Co4Al4GaGe (P-3m1)

Co4Al4GaGe was derived from Co2Al2Ge (P-3m1) by making a 1 + 1 superlattice of Ge and Ga (0001) planes (on the ordered crystal's own axes).

VASP relaxed the cell in r2SCAN, with PBE PAW potentials (Al, Co, Ga_d, Ge_d), a 500 eV cutoff, Gaussian smearing of 0.1 eV. A copy was also relaxed with PBEsol (GPAW) and the machine-learned potential SevenNet-l3i5.

Computing times, on virtual CPUs of a shared AMD EPYC server
Method | k-points | One run
r2SCAN (VASP) | 9×9×3 | not given
r2SCAN (GPAW) | 9×9×3 | 2 min on 8 CPUs
PBEsol (GPAW) | 9×9×3 | 67 s on 6 CPUs
rMGGAC (VASP) | 9×9×3 | not given
rSCAN (VASP) | 9×9×3 | not given
SevenNet-l3i5 | n/a | under 1 s on 1 CPU
One run is the wall time to compute the 10-atom cell from scratch, at fixed geometry with those k-points, plus any analysis of its bands, orbitals and charges, which differs between methods.

The properties listed below are for a state with no moment on Co. The density of states is a broadened average over interpolated bands, and can be 20% or more from the value at the Fermi level itself.

The crystal is trigonal (P-3m1). Its primitive cell in extended XYZ format, in Å:
10
Lattice="3.964 0 0 -1.982 3.4329 0 0 0 9.7537" pbc="T T T"
Al 1.982 1.144 3.115
Al 1.982 1.144 8.026
Al 0 2.289 1.728
Al 0 2.289 6.639
Co 1.982 1.144 0.7
Co 1.982 1.144 5.559
Co 0 2.289 4.195
Co 0 2.289 9.053
Ga 0 0 0
Ge 0 0 4.877

Property | Method and value
Formation energy (eV/atom) | r2SCAN gives −0.329, PBEsol gives −0.418, SevenNet-l3i5 gives −0.491
Volume per atom (Å³) | r2SCAN gives 13.27, PBEsol gives 13.36, SevenNet-l3i5 gives 13.63
Bulk modulus (GPa) | SevenNet-l3i5 gives 155
Density of states within 0.4 eV of E_F (states/eV per atom) | r2SCAN gives 0.67, PBEsol gives 0.70

It has no band gap in r2SCAN, and the states at the Fermi level are mainly Co d.

At 0 K, SevenNet-l3i5 finds no imaginary vibration in a supercell of 40 atoms.